Cubic Cs2NaGdCl6 from first principles

The starting structure is Materials Project mp-1112657.

VASP relaxed the atoms and the lattice in PBE+U, with PBE PAW potentials (Na_pv, Cl, Cs_sv, Gd), a 520 eV cutoff, Gaussian smearing of 0.05 eV, U = 6 eV on Gd f and 4×4×4 k-points along the computed cell's own vectors. The spins are collinear and spin–orbit coupling is left out, so no moment has an orbital part. An atom's moment is the part within a sphere round it, so the atoms' moments needn't add up to the cell's. In a test, a search of spin orders like the one below ended with antiparallel spins for three in four known antiferromagnets, and with parallel ones for seven in eight ferromagnets.

Computing times, on virtual CPUs of a shared Intel Xeon server
Method | k-points | Work | Runs | Total CPU time
PBE+U (VASP) | 4×4×4 | 1 cell of 10 atoms, relaxed | 6 | 7.3 h
A total includes any relaxation, mostly from another method's geometry, and further runs for band edges, spin states, other properties or references, whose cells and meshes can differ.

The PBE+U formation energy is against the pure elements, each relaxed by the same method. It includes the fitted corrections of Wang et al. (2021) that the Materials Project uses: −0.614 eV for each Cl. In a test on known compounds, such values lay typically 0.05 eV per atom from measured enthalpies, and over 0.18 in one case of ten. It doesn't show whether the crystal is stable against other compounds.

The crystal is cubic, Fm-3m (No. 225), with a = 10.966 Å. These and the sites are of the conventional cell, and the computed one has 10 atoms.

Element | Site | Position | Spin moment in PBE+U (μB)
Na | 4b | 0, 0, 1/2 | 0.00
Cl | 24e | 0, 0, 0.2442 | −0.01
Cs | 8c | 1/4, 1/4, 1/4 | 0.00
Gd | 4a | 0, 0, 0 | 6.85

Net spin moment of the 10-atom cell: PBE+U gives 7.00 μB
Formation energy: PBE+U gives −2.529 eV/atom
Volume: PBE+U gives 32.97 Å³ per atom

In PBE+U the state given has parallel spins, and a gap at the computed k-points. Its spins started with sizes of 7 μB on Gd. The crystal was first relaxed from a start with parallel spins, and two other patterns of signs were then tried at that geometry. The first state is the one given. The nearest other had antiparallel spins that cancel, and lay within 1 meV per atom of Gd of it, above or below. So small a difference leaves the true order open. The relaxation kept the symmetry of the atoms and their starting spins. Any distortions of under 0.02 Å were then averaged out.

The measured lattice constant a is 10.7918 Å (Morss et al., 1969; one of 2 reports), while PBE+U gives 10.966 Å. The measured formation enthalpy is −2.467 eV/atom at 298 K (Morss, 1970; it is an enthalpy at finite temperature), while PBE+U gives −2.529 eV/atom.